Relaxed structures: PdCo3GeSi3

Biaxial strain was applied to PdCo3GeSi3 in the (0001) plane. Positive strain is tensile. Indices refer to the conventional cell of the ordered crystal (R3). The atoms and the rest of the lattice relaxed, so that the only stress is the imposed one.

PdCo3GeSi3 (R3), relaxed in r2SCAN+rVV10:
{"group": "R3", "cell": {"a": 6.362, "c": 7.983}, "sites": [["Co", "9b", 0.0225, 0.7602, 0.1142], ["Ge", "3a", 0, 0, 0.3328], ["Pd", "3a", 0, 0, 0.645], ["Si", "9b", 0.1051, 0.4063, 0.5598]]}

PdCo3GeSi3 (R3), -1% biaxial strain in the (0001) plane, relaxed in PBE:
{"group": "R3", "cell": {"a": 6.384, "c": 8.159}, "sites": [["Co", "9b", 0.0209, 0.76, 0.1142], ["Ge", "3a", 0, 0, 0.3335], ["Pd", "3a", 0, 0, 0.6447], ["Si", "9b", 0.106, 0.4063, 0.5597]]}

PdCo3GeSi3 (R3), +1% biaxial strain in the (0001) plane, relaxed in PBE:
{"group": "R3", "cell": {"a": 6.513, "c": 8.023}, "sites": [["Co", "9b", 0.0162, 0.7562, 0.115], ["Ge", "3a", 0, 0, 0.3312], ["Pd", "3a", 0, 0, 0.6428], ["Si", "9b", 0.1064, 0.4058, 0.5603]]}

PdCo3GeSi3 (R3), +2% biaxial strain in the (0001) plane, relaxed in PBE:
{"group": "R3", "cell": {"a": 6.578, "c": 7.968}, "sites": [["Co", "9b", 0.0871, 0.6795, 0.551], ["Ge", "3a", 0, 0, 0.6702], ["Pd", "3a", 0, 0, 0.3585], ["Si", "9b", 0.0345, 0.2609, 0.1061]]}

PdCo3GeSi3 (R3), +2% biaxial strain in the (0001) plane, relaxed in r2SCAN+rVV10:
{"group": "R3", "cell": {"a": 6.489, "c": 7.857}, "sites": [["Co", "9b", 0.0899, 0.6852, 0.5517], ["Ge", "3a", 0, 0, 0.6697], ["Pd", "3a", 0, 0, 0.3564], ["Si", "9b", 0.0329, 0.2611, 0.1062]]}

PdCo3GeSi3 (R3), +2% biaxial strain in the (0001) plane, other dimensions held, relaxed in PBE:
{"group": "R3", "cell": {"a": 6.578, "c": 8.087}, "sites": [["Co", "9b", 0.0088, 0.7526, 0.1164], ["Ge", "3a", 0, 0, 0.33], ["Pd", "3a", 0, 0, 0.639], ["Si", "9b", 0.1092, 0.4066, 0.5606]]}
